Relaxed structures: TiAl

In TiAl, one Ti atom in 16 was replaced by Na or Ag. All runs used one cell of 32 atoms, in which the atoms and the lattice relaxed.

Na substituting for Ti in TiAl (P4/mmm), 1 in 16, relaxed in r2SCAN:
{"group": "I4/mmm", "cell": {"a": 11.328, "c": 8.111}, "sites": [["Al", "16k", 0.1247, 0.3753, 0.25], ["Al", "16m", 0.1279, 0.1279, 0.2542], ["Na", "2a", 0, 0, 0], ["Ti", "2b", 0, 0, 0.5], ["Ti", "4c", 0, 0.5, 0], ["Ti", "8h", 0.2479, 0.2479, 0], ["Ti", "8i", 0, 0.2536, 0], ["Ti", "8j", 0, 0.2487, 0.5]]}

Na substituting for Ti in TiAl (P4/mmm), 1 in 16, relaxed in PBEsol:
{"group": "I4/mmm", "cell": {"a": 11.272, "c": 8.052}, "sites": [["Al", "16k", 0.1247, 0.3753, 0.25], ["Al", "16m", 0.1277, 0.1277, 0.2542], ["Na", "2a", 0, 0, 0], ["Ti", "2b", 0, 0, 0.5], ["Ti", "4c", 0, 0.5, 0], ["Ti", "8h", 0.2479, 0.2479, 0], ["Ti", "8i", 0, 0.254, 0], ["Ti", "8j", 0, 0.2489, 0.5]]}

Na substituting for Ti in TiAl (P4/mmm), 1 in 16, relaxed in HSE06:
{"group": "I4/mmm", "cell": {"a": 11.307, "c": 8.129}, "sites": [["Al", "16k", 0.1245, 0.3755, 0.25], ["Al", "16m", 0.1281, 0.1281, 0.2541], ["Na", "2a", 0, 0, 0], ["Ti", "2b", 0, 0, 0.5], ["Ti", "4c", 0, 0.5, 0], ["Ti", "8h", 0.2479, 0.2479, 0], ["Ti", "8i", 0, 0.2544, 0], ["Ti", "8j", 0, 0.248, 0.5]]}

Ag substituting for Ti in TiAl (P4/mmm), 1 in 16, relaxed in r2SCAN:
{"group": "I4/mmm", "cell": {"a": 11.296, "c": 8.076}, "sites": [["Ag", "2a", 0, 0, 0], ["Al", "16k", 0.1247, 0.3753, 0.25], ["Al", "16m", 0.1257, 0.1257, 0.2506], ["Ti", "2b", 0, 0, 0.5], ["Ti", "4c", 0, 0.5, 0], ["Ti", "8h", 0.249, 0.249, 0], ["Ti", "8i", 0, 0.2508, 0], ["Ti", "8j", 0, 0.2464, 0.5]]}

Ag substituting for Ti in TiAl (P4/mmm), 1 in 16, relaxed in PBEsol:
{"group": "I4/mmm", "cell": {"a": 11.237, "c": 8.02}, "sites": [["Ag", "2a", 0, 0, 0], ["Al", "16k", 0.1247, 0.3753, 0.25], ["Al", "16m", 0.1255, 0.1255, 0.2501], ["Ti", "2b", 0, 0, 0.5], ["Ti", "4c", 0, 0.5, 0], ["Ti", "8h", 0.2491, 0.2491, 0], ["Ti", "8i", 0, 0.2511, 0], ["Ti", "8j", 0, 0.2463, 0.5]]}

Ag substituting for Ti in TiAl (P4/mmm), 1 in 16, relaxed in HSE06:
{"group": "I4/mmm", "cell": {"a": 11.275, "c": 8.099}, "sites": [["Ag", "2a", 0, 0, 0], ["Al", "16k", 0.1245, 0.3755, 0.25], ["Al", "16m", 0.1264, 0.1264, 0.2515], ["Ti", "2b", 0, 0, 0.5], ["Ti", "4c", 0, 0.5, 0], ["Ti", "8h", 0.2484, 0.2484, 0], ["Ti", "8i", 0, 0.2512, 0], ["Ti", "8j", 0, 0.2462, 0.5]]}
